Relaxed structures: Pb3HfTi2O9

In Pb3HfTi2O9, every Ti atom was replaced by Zr or Sn. Each began in the structure of Pb3HfTi2O9, and the atoms and the lattice relaxed within its symmetry.

Pb3HfZr2O9 (Cmmm), held on the lattice of Pb3HfTi2O9, relaxed in r2SCAN (VASP):
{"group": "Cmmm", "cell": {"a": 5.657, "b": 16.96, "c": 4.02}, "sites": [["Hf", "2c", 0, 0.5, 0.5], ["O", "2b", 0, 0.5, 0], ["O", "4f", 0.25, 0.25, 0.5], ["O", "4i", 0, 0.1581, 0], ["O", "8q", 0.2452, 0.4165, 0.5], ["Pb", "2a", 0, 0, 0], ["Pb", "4i", 0, 0.3389, 0], ["Zr", "4j", 0, 0.1671, 0.5]]}

Pb3HfZr2O9 (Cmmm), held on the lattice of Pb3HfTi2O9, relaxed in PBEsol (VASP):
{"group": "Cmmm", "cell": {"a": 5.631, "b": 16.889, "c": 4.006}, "sites": [["Hf", "2c", 0, 0.5, 0.5], ["O", "2b", 0, 0.5, 0], ["O", "4f", 0.25, 0.25, 0.5], ["O", "4i", 0, 0.174, 0], ["O", "8q", 0.2486, 0.0822, 0.5], ["Pb", "2a", 0, 0, 0], ["Pb", "4i", 0, 0.3292, 0], ["Zr", "4j", 0, 0.1655, 0.5]]}
